Relaxed structures: NiCu2

One point defect at a time was put into NiCu2: Ni vacancy; Cu vacancy. The perfect cell has 27 atoms. Its lattice was held, and the atoms relaxed.

A neutral Cu vacancy in NiCu2 (Immm), 27-atom cell, relaxed in r2SCAN (VASP):
{"group": "Imm2", "cell": {"a": 7.502, "b": 10.611, "c": 7.508}, "sites": [["Cu", "2a", 0, 0, 0.3428], ["Cu", "4c", 0.1677, 0.5, 0.8349], ["Cu", "4c", 0.1718, 0.5, 0.1642], ["Cu", "4d", 0, 0.333, 0.6654], ["Cu", "4d", 0, 0.3346, 0.3333], ["Cu", "8e", 0.1644, 0.1641, 0.8325], ["Cu", "8e", 0.1665, 0.1667, 0.1662], ["Ni", "2a", 0, 0, 0.0014], ["Ni", "4c", 0.1677, 0.5, 0.4992], ["Ni", "4d", 0, 0.3333, 0.9991], ["Ni", "8e", 0.1654, 0.1669, 0.5008]]}

A neutral Cu vacancy in NiCu2 (Immm), 27-atom cell, relaxed in PBEsol (Quantum ESPRESSO):
{"group": "Imm2", "cell": {"a": 7.461, "b": 10.555, "c": 7.469}, "sites": [["Cu", "2a", 0, 0, 0.6573], ["Cu", "4c", 0.1677, 0.5, 0.1652], ["Cu", "4c", 0.1718, 0.5, 0.8357], ["Cu", "4d", 0, 0.333, 0.3346], ["Cu", "4d", 0, 0.3345, 0.6667], ["Cu", "8e", 0.1644, 0.164, 0.1676], ["Cu", "8e", 0.1665, 0.1667, 0.8337], ["Ni", "2a", 0, 0, 0.9988], ["Ni", "4c", 0.1677, 0.5, 0.5008], ["Ni", "4d", 0, 0.3332, 0.0009], ["Ni", "8e", 0.1654, 0.1668, 0.4991]]}
